Orthorhombic HoCoGa4 from first principles

The starting structure is that of SmCoGa4 (Cmcm), with Sm replaced by Ho.

Method
VASP relaxed the atoms and the lattice in PBE, with PBE PAW potentials (Co, Ga_d, Ho_3), a 520 eV cutoff, Gaussian smearing of 0.1 eV and 7×4×7 k-points along the computed cell's own vectors. The spins are collinear and spin–orbit coupling is left out, so no moment has an orbital part. An atom's moment is the part within a sphere round it, so the atoms' moments needn't add up to the cell's.

Computing times, on virtual CPUs of a shared Intel Xeon server
Method | k-points | Work | Runs | Total CPU time
PBE (VASP) | 7×4×7 | 1 cell of 12 atoms, relaxed | 6 | 6.6 h
A total includes any relaxation, mostly from another method's geometry, and further runs for band edges, spin states, other properties or references, whose cells and meshes can differ.

The 4f electrons of Ho are frozen in the core, as in Ho³⁺, so no computed moment includes theirs. By Hund's rules the free ion has 10 μB, from spin and orbit together, and a crystal's field can lower that. The PBE formation energy is against the pure elements, each relaxed by the same method, and has no fitted corrections. In a test on known compounds, such values lay typically 0.05 eV per atom from measured enthalpies, and over 0.18 in one case of ten. It doesn't show whether the crystal is stable against other compounds.

Structure
The crystal is orthorhombic, Cmcm (No. 63), with a = 4.113 Å, b = 15.427 Å, c = 6.463 Å. These and the sites are of the conventional cell, and the computed one has 12 atoms.

Element | Site | Position | Spin moment in PBE, without the 4f electrons of Ho (μB)
Co | 4c | 0, 0.2227, 1/4 | 0.00
Ga | 8f | 0, 0.6873, 0.0500 | 0.00
Ga | 4c | 0, 0.0716, 1/4 | 0.00
Ga | 4b | 0, 1/2, 0 | 0.00
Ho | 4c | 0, 0.1207, 3/4 | 0.00

Results
Property | Method and value
Net spin moment of the 12-atom cell, without the 4f electrons of Ho | PBE gives 0.00 μB
Formation energy | PBE gives −0.486 eV/atom
Volume | PBE gives 17.09 Å³ per atom

In PBE the state given has no atom with a moment of 0.1 μB or more, and no gap or one of under 0.1 eV. Its spins started with sizes of 2.5 μB on Co. The crystal was first relaxed from a start with parallel spins, and two other patterns of signs were then tried at that geometry. Both ended with much the same moments as the first. An order that wasn't tried may lie lower. The relaxation kept the symmetry of the atoms and their starting spins. Any distortions of under 0.02 Å were then averaged out.